Relaxed structures: Pb3Ti2SnO9

In Pb3Ti2SnO9, every Ti atom was replaced by Zr, Nb or Hf. Each began in the structure of Pb3Ti2SnO9, and the atoms and the lattice relaxed within its symmetry.

Pb3Ti2SnO9 (P4mm), relaxed in PBEsol (VASP):
{"group": "P4mm", "cell": {"a": 3.943, "c": 12.436}, "sites": [["O", "1b", 0.5, 0.5, 0.3497], ["O", "1b", 0.5, 0.5, 0.6725], ["O", "1b", 0.5, 0.5, 0.9973], ["O", "2c", 0, 0.5, 0.153], ["O", "2c", 0, 0.5, 0.5092], ["O", "2c", 0, 0.5, 0.8317], ["Pb", "1a", 0, 0, 0.0248], ["Pb", "1a", 0, 0, 0.3831], ["Pb", "1a", 0, 0, 0.7035], ["Sn", "1b", 0.5, 0.5, 0.1897], ["Ti", "1b", 0.5, 0.5, 0.5283], ["Ti", "1b", 0.5, 0.5, 0.8533]]}

Pb3Zr2SnO9 (P4mm), held on the lattice of Pb3Ti2SnO9, relaxed in PBEsol (VASP):
{"group": "P4mm", "cell": {"a": 3.942, "c": 12.437}, "sites": [["O", "1b", 0.5, 0.5, 0.0181], ["O", "1b", 0.5, 0.5, 0.3446], ["O", "1b", 0.5, 0.5, 0.6813], ["O", "2c", 0, 0.5, 0.1613], ["O", "2c", 0, 0.5, 0.4937], ["O", "2c", 0, 0.5, 0.8283], ["Pb", "1a", 0, 0, 0.0387], ["Pb", "1a", 0, 0, 0.3669], ["Pb", "1a", 0, 0, 0.7024], ["Sn", "1b", 0.5, 0.5, 0.1882], ["Zr", "1b", 0.5, 0.5, 0.5238], ["Zr", "1b", 0.5, 0.5, 0.8597]]}
